Relaxed structures: Sn3Ge

Films of Sn3Ge with (11-20) faces were cut to different thicknesses. Hydrogen caps every broken bond. The in-plane lattice was held at the bulk's, and all atoms relaxed.

The (11-20) surface of Sn3Ge (P3m1), 4.5 Å film, hydrogen-capped, relaxed in PBE:
16
Lattice="7.4854 0 0 0 7.8577 0 0 0 18.1492" pbc="T T F"
H 7.382 2.19 6.529
H 7.48 5.669 6.526
H 3.954 5.872 6.596
H 3.7 1.906 6.775
Sn 6.905 1.305 7.946
Sn 0.489 6.549 7.94
Sn 3.33 6.605 8.044
Ge 4.245 1.244 8.075
Sn 3.33 2.676 10.105
Ge 4.245 5.173 10.074
Sn 0.489 2.62 10.21
Sn 6.905 5.234 10.203
H 3.7 5.835 11.375
H 7.48 1.74 11.624
H 3.954 1.943 11.553
H 7.382 6.119 11.62

The (11-20) surface of Sn3Ge (P3m1), 6.8 Å film, hydrogen-capped, relaxed in PBE:
20
Lattice="7.4854 0 0 0 7.8577 0 0 0 20.412" pbc="T T F"
H 7.348 2.204 6.485
H 0.027 5.659 6.486
H 3.998 5.864 6.653
H 3.661 1.901 6.815
Sn 6.903 1.311 7.909
Sn 0.49 6.549 7.906
Ge 4.239 1.255 8.112
Sn 3.339 6.591 8.093
Sn 0.468 2.609 10.206
Sn 3.343 2.652 10.206
Ge 4.227 5.215 10.206
Sn 6.924 5.253 10.206
Ge 4.239 1.255 12.3
Sn 3.339 6.591 12.319
Sn 6.903 1.311 12.503
Sn 0.49 6.549 12.506
H 3.661 1.901 13.597
H 3.998 5.864 13.759
H 7.348 2.204 13.927
H 0.027 5.659 13.926

The (11-20) surface of Sn3Ge (P3m1), 9.1 Å film, hydrogen-capped, relaxed in PBE:
24
Lattice="7.4854 0 0 0 7.8577 0 0 0 22.6748" pbc="T T F"
H 7.315 2.207 6.448
H 0.058 5.659 6.442
H 4.024 5.858 6.698
H 3.635 1.906 6.86
Sn 6.902 1.311 7.881
Sn 0.49 6.55 7.873
Ge 4.242 1.251 8.141
Sn 3.335 6.589 8.123
Sn 0.471 2.61 10.179
Sn 6.923 5.253 10.176
Sn 3.354 2.638 10.252
Ge 4.22 5.223 10.251
Ge 4.22 1.294 12.424
Sn 3.354 6.567 12.423
Sn 6.923 1.325 12.499
Sn 0.471 6.538 12.496
Ge 4.242 5.18 14.534
Sn 3.335 2.66 14.552
Sn 0.49 2.621 14.802
Sn 6.902 5.24 14.794
H 3.635 5.835 15.815
H 4.024 1.929 15.977
H 0.058 1.73 16.233
H 7.315 6.136 16.227
